Ge2SeCTe5 (P3m1)

The starting structure is that of Ge2As2Te5 (P-3m1), with As replaced by equal parts of C and Se in one ordered arrangement.

Method
We optimised the atoms and lattice with plane-wave rev-vdW-DF2 in VASP, keeping the symmetry.

Computing times, on virtual CPUs of a shared server
Method | k-points | One run
rev-vdW-DF2 (VASP) | 10×10×2 | not given
r2SCAN (GPAW) | 10×10×2 | 4.2 min on 4 CPUs
One run is the wall time to compute the 9-atom cell from scratch, at fixed geometry with those k-points, plus any analysis of its bands, orbitals and charges, which differs between methods.

A machine-learned potential finds that this structure, once disturbed, distorts and gains at least 95 meV per atom. The density of states is a broadened average over interpolated bands, and can be 20% or more from the value at the Fermi level itself. The orbitals' densities at the program's own Fermi level add up to more than the rev-vdW-DF2 density of states. Two such values in three are over 10% too low, and some by half. The formation energy's elemental references include diamond-cubic C.

Properties
Formation energy (eV/atom): rev-vdW-DF2 gives 0.453
Volume per atom (Å³): rev-vdW-DF2 gives 25.25
Density of states at E_F (states/eV per atom): rev-vdW-DF2 gives 0.23

It has no band gap in rev-vdW-DF2.

Stability
In rev-vdW-DF2 it is unstable against its elements.

Structure
data_Ge2SeCTe5
_symmetry_space_group_name_H-M 'P3m1'
_symmetry_Int_Tables_number 156
_cell_length_a 4.003
_cell_length_b 4.003
_cell_length_c 16.374
_cell_angle_alpha 90
_cell_angle_beta 90
_cell_angle_gamma 120
loop_
_atom_site_label
_atom_site_fract_x
_atom_site_fract_y
_atom_site_fract_z
C1 0 0 0.85
Ge1 0.3333 0.6667 0.6331
Ge2 0.6667 0.3333 0.3961
Se1 0 0 0.1638
Te1 0.6667 0.3333 0.7266
Te2 0.3333 0.6667 0.9052
Te3 0.6667 0.3333 0.0556
Te4 0 0 0.4937
Te5 0.3333 0.6667 0.2758